Relaxed structures: MnB4

In MnB4, the spins of the Mn atoms were started parallel, alternating in sign from one plane of Mn to the next, or absent. The atoms, the lattice and the sizes of the moments relaxed in each state.

MnB4 (Pnnm), spins ferromagnetic, relaxed in PBE (GPAW):
{"group": "Pnnm", "cell": {"a": 4.612, "b": 5.36, "c": 2.941}, "sites": [["B", "4g", 0.1655, 0.6315, 0], ["B", "4g", 0.235, 0.3167, 0], ["Mn", "2a", 0, 0, 0]]}

MnB4 (Pnnm), spins alternating (001) planes, relaxed in PBE (GPAW):
{"group": "Pnnm", "cell": {"a": 4.609, "b": 5.362, "c": 2.942}, "sites": [["B", "4g", 0.1662, 0.6316, 0], ["B", "4g", 0.2343, 0.317, 0], ["Mn", "2a", 0, 0, 0]]}

MnB4 (started in Pnnm), spins alternating (110) planes, relaxed in PBE (GPAW):
{"group": "P2/m", "cell": {"a": 4.61, "b": 2.943, "c": 5.358, "beta": 90.04}, "sites": [["B", "2m", 0.166, 0, 0.3684], ["B", "2m", 0.235, 0, 0.6833], ["B", "2n", 0.265, 0.5, 0.1829], ["B", "2n", 0.3341, 0.5, 0.8682], ["Mn", "1a", 0, 0, 0], ["Mn", "1h", 0.5, 0.5, 0.5]]}

MnB4 (Pnnm), no spin, relaxed in PBE (GPAW):
{"group": "Pnnm", "cell": {"a": 4.631, "b": 5.355, "c": 2.921}, "sites": [["B", "4g", 0.1634, 0.6308, 0], ["B", "4g", 0.2352, 0.316, 0], ["Mn", "2a", 0, 0, 0]]}
